Relaxed structures: MnSi

Films of MnSi with (001) faces were cut to different thicknesses. Each has the bulk's composition, and bare surfaces. The in-plane lattice was held at the bulk's, and all atoms relaxed.

The (001) surface of MnSi (P213), 4.5 Å film, spin-polarized, relaxed in PBE (GPAW):
8
Lattice="4.5285 0 0 0 4.5285 0 0 0 16.2849" pbc="T T F"
Mn 0.642 2.766 6.626
Si 1.599 0.495 6.668
Si 2.938 2.932 7.272
Mn 3.878 0.628 7.478
Mn 1.614 1.636 8.807
Si 0.674 3.861 9.013
Si 3.863 1.769 9.617
Mn 2.907 4.027 9.659

The (001) surface of MnSi (P213), 6.8 Å film, spin-polarized, relaxed in PBE (GPAW):
12
Lattice="4.5285 0 0 0 4.5285 0 0 0 18.5439" pbc="T T F"
Si 1.593 0.553 6.621
Mn 0.619 2.806 6.605
Si 2.936 3.006 7.342
Mn 3.864 0.673 7.475
Mn 1.641 1.691 8.779
Si 0.689 3.911 8.901
Si 3.84 1.647 9.643
Mn 2.888 3.955 9.764
Mn 0.665 2.937 11.069
Si 1.593 0.742 11.202
Mn 3.909 0.542 11.939
Si 2.936 2.817 11.923

The (001) surface of MnSi (P213), 9.0 Å film, spin-polarized, relaxed in PBE (GPAW):
16
Lattice="4.5285 0 0 0 4.5285 0 0 0 20.8029" pbc="T T F"
Si 1.59 0.511 6.616
Mn 0.635 2.768 6.584
Si 2.955 2.977 7.35
Mn 3.864 0.649 7.499
Mn 1.652 1.659 8.761
Si 0.691 3.854 8.883
Si 3.835 1.579 9.69
Mn 2.893 3.908 9.756
Mn 0.629 2.885 11.047
Si 1.571 0.685 11.112
Si 2.955 2.939 11.92
Mn 3.916 0.605 12.042
Mn 1.6 1.615 13.304
Si 0.69 3.816 13.453
Si 3.854 1.753 14.187
Mn 2.899 4.025 14.219
